Crystal record: Fe2PtB2 (P4/mbm)

Fe2PtB2 was modelled from Fe2NiB2 (P4/mbm) by replacing Ni by Pt.

Structure relaxed by PBEsol in the program VASP. Also run on that structure: the hybrid HSE06 (our DFT code).

Computing times, on virtual CPUs of a shared AMD EPYC server
Method | k-points | One run
PBEsol (VASP) | 6×6×11 | not given
r2SCAN (our DFT code) | 6×6×11 | 54 s on 1 CPU
HSE06 (our DFT code) | 6×6×10 | 63 s on 12 CPUs
HISS (our DFT code) | 6×6×10 | 54 s on 12 CPUs
PBEsol+DMFT (w2dynamics) | 16×8×8 | not given
One run is the wall time to compute the 10-atom cell from scratch, at fixed geometry with those k-points, plus any analysis of its bands, orbitals and charges, which differs between methods. DMFT's k-points and times are for primitive cells, which can have fewer atoms, and one run covers its bands and all the iterations of its loop.

The anisotropy is the energy with the spins across an axis, as a mean over such directions, less that with them along it. Here that axis is the crystal's main axis of symmetry. It is the spin-orbit part alone, with no dipolar or shape energy, for a perfectly ordered crystal at 0 K, from the magnetic force theorem on a finer k-mesh than the one listed (in the first method, 12×12×21). In tests on 17 metals, PBEsol gave the measured sign for 16, but came within a factor of two for only 10. HSE06 tends to make a metal's bands too wide and its moments too large, so a GGA is often nearer to measurement. Bulk Fe2PtB2 was computed with parallel spins. At its relaxed geometry under PBEsol, the lower of two antiparallel starts ends about 45 meV per magnetic atom higher, and no other order was tried.

The crystal is tetragonal (P4/mbm). Its primitive cell in extended XYZ format, in Å:
10
Lattice="5.5576 0 0 0 5.5576 0 0 0 3.0876" pbc="T T T"
B 2.144 4.923 1.544
B 3.413 0.635 1.544
B 0.635 2.144 1.544
B 4.923 3.413 1.544
Fe 0.892 3.671 0
Fe 4.665 1.886 0
Fe 1.886 0.892 0
Fe 3.671 4.665 0
Pt 0 0 1.544
Pt 2.779 2.779 1.544

Property | Method and value
Formation energy (eV/atom) | PBEsol gives −0.231
Spin moment per atom (μB) | PBEsol gives 0.76, HSE06 gives 1.17
Volume per atom (Å³) | PBEsol gives 9.54
Magnetocrystalline anisotropy (positive for an easy axis), in meV/atom | PBEsol gives −0.106

It has no band gap in PBEsol, and the states at the Fermi level are mainly Fe d. It has none in HSE06 or HISS either. In our DFT code, PBEsol gives a magnetocrystalline anisotropy (positive for an easy axis) of −0.076 meV/atom. Dynamical mean-field theory (PBEsol+DMFT in w2dynamics; U = 6.6 eV and J = 0.82 eV on Fe d) describes the paramagnet at 600 K. Such results depend on U and J. The paramagnet is a metal whose quasiparticles are damped, so its mass enhancement is rough. It has a mass enhancement of 2.5 and unscreened d moments of up to 1.1 μB.

At 0 K, PBEsol in our DFT code finds no imaginary vibration at the zone centre, though LDA in our DFT code finds it unstable, with imaginary vibration at the zone centre (down to 38i cm⁻¹).